Relaxed structures: GaTaO4

In GaTaO4, one O atom in 16 (next to 1 Ga and 2 Ta) was replaced by N, F or S. All runs used one cell of 24 atoms, in which the atoms and the lattice relaxed.

GaTaO4 (Cmmm), relaxed in r2SCAN+D3(BJ)-ATM:
{"group": "Cmmm", "cell": {"a": 6.463, "b": 6.649, "c": 3.023}, "sites": [["Ga", "2a", 0, 0, 0], ["O", "4h", 0.1956, 0, 0.5], ["O", "4i", 0, 0.3057, 0], ["Ta", "2c", 0, 0.5, 0.5]]}

N substituting for O (next to 1 Ga and 2 Ta) in GaTaO4 (Cmmm), 1 in 16, spin-polarized, relaxed in HSE06:
{"group": "Imm2", "cell": {"a": 6.465, "b": 12.15, "c": 6.692}, "sites": [["Ga", "2a", 0, 0, 0.0051], ["Ga", "2b", 0, 0.5, 0.9945], ["Ga", "4d", 0, 0.2504, 0.9973], ["N", "2b", 0, 0.5, 0.6978], ["O", "2a", 0, 0, 0.3097], ["O", "2a", 0, 0, 0.6947], ["O", "2b", 0, 0.5, 0.3029], ["O", "4d", 0, 0.2457, 0.3051], ["O", "4d", 0, 0.2509, 0.6916], ["O", "8e", 0.1964, 0.3733, 0.0056], ["O", "8e", 0.1968, 0.1233, 0.9996], ["Ta", "4d", 0, 0.1247, 0.5046], ["Ta", "4d", 0, 0.3735, 0.4885]]}

N substituting for O (next to 1 Ga and 2 Ta) in GaTaO4 (Cmmm), 1 in 16, spin-polarized, relaxed in PBEsol:
{"group": "Imm2", "cell": {"a": 6.491, "b": 12.119, "c": 6.684}, "sites": [["Ga", "2a", 0, 0, 0.998], ["Ga", "2b", 0, 0.5, 0.0053], ["Ga", "4d", 0, 0.2507, 0.0008], ["N", "2b", 0, 0.5, 0.3026], ["O", "2a", 0, 0, 0.305], ["O", "2a", 0, 0, 0.6925], ["O", "2b", 0, 0.5, 0.6979], ["O", "4d", 0, 0.2462, 0.6958], ["O", "4d", 0, 0.2506, 0.3067], ["O", "8e", 0.1966, 0.1236, 0.0006], ["O", "8e", 0.1966, 0.3736, 0.9952], ["Ta", "4d", 0, 0.125, 0.4975], ["Ta", "4d", 0, 0.3747, 0.507]]}

N substituting for O (next to 1 Ga and 2 Ta) in GaTaO4 (Cmmm), 1 in 16, spin-polarized, relaxed in r2SCAN:
{"group": "Imm2", "cell": {"a": 6.477, "b": 12.155, "c": 6.671}, "sites": [["Ga", "2a", 0, 0, 0.9962], ["Ga", "2b", 0, 0.5, 0.0045], ["Ga", "4d", 0, 0.2504, 0.0019], ["N", "2b", 0, 0.5, 0.3016], ["O", "2a", 0, 0, 0.3041], ["O", "2a", 0, 0, 0.6922], ["O", "2b", 0, 0.5, 0.6987], ["O", "4d", 0, 0.2458, 0.6964], ["O", "4d", 0, 0.2508, 0.3067], ["O", "8e", 0.1964, 0.3734, 0.9946], ["O", "8e", 0.1967, 0.1233, 0.0005], ["Ta", "4d", 0, 0.1248, 0.4962], ["Ta", "4d", 0, 0.3739, 0.51]]}

N substituting for O (next to 1 Ga and 2 Ta) in GaTaO4 (Cmmm), 1 in 16, spin-polarized, relaxed in r2SCAN+D3(BJ)-ATM:
{"group": "Imm2", "cell": {"a": 6.467, "b": 12.145, "c": 6.653}, "sites": [["Ga", "2a", 0, 0, 0.9963], ["Ga", "2b", 0, 0.5, 0.0044], ["Ga", "4d", 0, 0.2504, 0.0019], ["N", "2b", 0, 0.5, 0.3015], ["O", "2a", 0, 0, 0.3037], ["O", "2a", 0, 0, 0.6925], ["O", "2b", 0, 0.5, 0.6991], ["O", "4d", 0, 0.2458, 0.6968], ["O", "4d", 0, 0.2508, 0.3063], ["O", "8e", 0.1964, 0.3734, 0.9945], ["O", "8e", 0.1967, 0.1233, 0.0005], ["Ta", "4d", 0, 0.1248, 0.4961], ["Ta", "4d", 0, 0.3739, 0.5101]]}

F substituting for O (next to 1 Ga and 2 Ta) in GaTaO4 (Cmmm), 1 in 16, spin-polarized, relaxed in HSE06:
{"group": "Imm2", "cell": {"a": 6.45, "b": 12.064, "c": 6.793}, "sites": [["F", "2b", 0, 0.5, 0.3076], ["Ga", "2a", 0, 0, 0.996], ["Ga", "2b", 0, 0.5, 0.9709], ["Ga", "4d", 0, 0.25, 0.0106], ["O", "2a", 0, 0, 0.2926], ["O", "2a", 0, 0, 0.7028], ["O", "2b", 0, 0.5, 0.6823], ["O", "4d", 0, 0.2484, 0.6986], ["O", "4d", 0, 0.2517, 0.3071], ["O", "8e", 0.1943, 0.3768, 0.9981], ["O", "8e", 0.1975, 0.1254, 0.9998], ["Ta", "4d", 0, 0.1171, 0.4971], ["Ta", "4d", 0, 0.3633, 0.5146]]}

F substituting for O (next to 1 Ga and 2 Ta) in GaTaO4 (Cmmm), 1 in 16, spin-polarized, relaxed in PBEsol:
{"group": "Imm2", "cell": {"a": 6.465, "b": 12.054, "c": 6.781}, "sites": [["F", "2b", 0, 0.5, 0.3063], ["Ga", "2a", 0, 0, 0.996], ["Ga", "2b", 0, 0.5, 0.9731], ["Ga", "4d", 0, 0.2498, 0.0087], ["O", "2a", 0, 0, 0.295], ["O", "2a", 0, 0, 0.7005], ["O", "2b", 0, 0.5, 0.6835], ["O", "4d", 0, 0.2479, 0.7012], ["O", "4d", 0, 0.251, 0.3051], ["O", "8e", 0.1947, 0.3766, 0.9988], ["O", "8e", 0.1979, 0.1248, 0.9994], ["Ta", "4d", 0, 0.1191, 0.4971], ["Ta", "4d", 0, 0.3636, 0.5143]]}

F substituting for O (next to 1 Ga and 2 Ta) in GaTaO4 (Cmmm), 1 in 16, spin-polarized, relaxed in r2SCAN:
{"group": "Imm2", "cell": {"a": 6.458, "b": 12.082, "c": 6.758}, "sites": [["F", "2b", 0, 0.5, 0.3045], ["Ga", "2a", 0, 0, 0.9959], ["Ga", "2b", 0, 0.5, 0.9747], ["Ga", "4d", 0, 0.2499, 0.0087], ["O", "2a", 0, 0, 0.293], ["O", "2a", 0, 0, 0.7022], ["O", "2b", 0, 0.5, 0.6839], ["O", "4d", 0, 0.2485, 0.7013], ["O", "4d", 0, 0.2515, 0.3051], ["O", "8e", 0.1945, 0.3767, 0.9988], ["O", "8e", 0.1977, 0.125, 0.9993], ["Ta", "4d", 0, 0.1183, 0.4969], ["Ta", "4d", 0, 0.3636, 0.5148]]}

F substituting for O (next to 1 Ga and 2 Ta) in GaTaO4 (Cmmm), 1 in 16, spin-polarized, relaxed in r2SCAN+D3(BJ)-ATM:
{"group": "Imm2", "cell": {"a": 6.449, "b": 12.071, "c": 6.739}, "sites": [["F", "2b", 0, 0.5, 0.3038], ["Ga", "2a", 0, 0, 0.9959], ["Ga", "2b", 0, 0.5, 0.9756], ["Ga", "4d", 0, 0.2498, 0.0085], ["O", "2a", 0, 0, 0.2925], ["O", "2a", 0, 0, 0.7025], ["O", "2b", 0, 0.5, 0.6841], ["O", "4d", 0, 0.2484, 0.7018], ["O", "4d", 0, 0.2515, 0.3047], ["O", "8e", 0.1945, 0.3766, 0.9989], ["O", "8e", 0.1977, 0.1249, 0.9992], ["Ta", "4d", 0, 0.1183, 0.4968], ["Ta", "4d", 0, 0.3636, 0.5149]]}

S substituting for O (next to 1 Ga and 2 Ta) in GaTaO4 (Cmmm), 1 in 16, relaxed in HSE06:
{"group": "Imm2", "cell": {"a": 6.434, "b": 12.114, "c": 7.346}, "sites": [["Ga", "2a", 0, 0, 0.0467], ["Ga", "2b", 0, 0.5, 0.9518], ["Ga", "4d", 0, 0.2527, 0.0475], ["O", "2a", 0, 0, 0.3079], ["O", "2a", 0, 0, 0.6569], ["O", "2b", 0, 0.5, 0.6805], ["O", "4d", 0, 0.2403, 0.6677], ["O", "4d", 0, 0.2554, 0.3141], ["O", "8e", 0.1916, 0.1262, 0.0243], ["O", "8e", 0.1929, 0.371, 0.9769], ["S", "2b", 0, 0.5, 0.2761], ["Ta", "4d", 0, 0.1236, 0.4924], ["Ta", "4d", 0, 0.3688, 0.516]]}

S substituting for O (next to 1 Ga and 2 Ta) in GaTaO4 (Cmmm), 1 in 16, relaxed in PBEsol:
{"group": "Imm2", "cell": {"a": 6.453, "b": 12.119, "c": 7.242}, "sites": [["Ga", "2a", 0, 0, 0.0397], ["Ga", "2b", 0, 0.5, 0.9529], ["Ga", "4d", 0, 0.252, 0.0415], ["O", "2a", 0, 0, 0.3082], ["O", "2a", 0, 0, 0.6656], ["O", "2b", 0, 0.5, 0.6821], ["O", "4d", 0, 0.2404, 0.6747], ["O", "4d", 0, 0.255, 0.3135], ["O", "8e", 0.192, 0.126, 0.0217], ["O", "8e", 0.1939, 0.3708, 0.9768], ["S", "2b", 0, 0.5, 0.275], ["Ta", "4d", 0, 0.1234, 0.495], ["Ta", "4d", 0, 0.3683, 0.5166]]}

S substituting for O (next to 1 Ga and 2 Ta) in GaTaO4 (Cmmm), 1 in 16, relaxed in r2SCAN:
{"group": "Imm2", "cell": {"a": 6.447, "b": 12.154, "c": 7.209}, "sites": [["Ga", "2a", 0, 0, 0.9613], ["Ga", "2b", 0, 0.5, 0.0462], ["Ga", "4d", 0, 0.2518, 0.96], ["O", "2a", 0, 0, 0.3338], ["O", "2a", 0, 0, 0.6924], ["O", "2b", 0, 0.5, 0.3169], ["O", "4d", 0, 0.24, 0.3242], ["O", "4d", 0, 0.255, 0.6868], ["O", "8e", 0.1918, 0.1261, 0.9781], ["O", "8e", 0.1938, 0.3706, 0.024], ["S", "2b", 0, 0.5, 0.7244], ["Ta", "4d", 0, 0.1233, 0.5051], ["Ta", "4d", 0, 0.3679, 0.4822]]}

S substituting for O (next to 1 Ga and 2 Ta) in GaTaO4 (Cmmm), 1 in 16, relaxed in r2SCAN+D3(BJ)-ATM:
{"group": "Imm2", "cell": {"a": 6.44, "b": 12.164, "c": 7.12}, "sites": [["Ga", "2a", 0, 0, 0.0327], ["Ga", "2b", 0, 0.5, 0.9551], ["Ga", "4d", 0, 0.2514, 0.0352], ["O", "2a", 0, 0, 0.3074], ["O", "2a", 0, 0, 0.6714], ["O", "2b", 0, 0.5, 0.6843], ["O", "4d", 0, 0.2396, 0.6804], ["O", "4d", 0, 0.2549, 0.3132], ["O", "8e", 0.192, 0.126, 0.0207], ["O", "8e", 0.1943, 0.3704, 0.9756], ["S", "2b", 0, 0.5, 0.276], ["Ta", "4d", 0, 0.1231, 0.4957], ["Ta", "4d", 0, 0.3673, 0.5194]]}
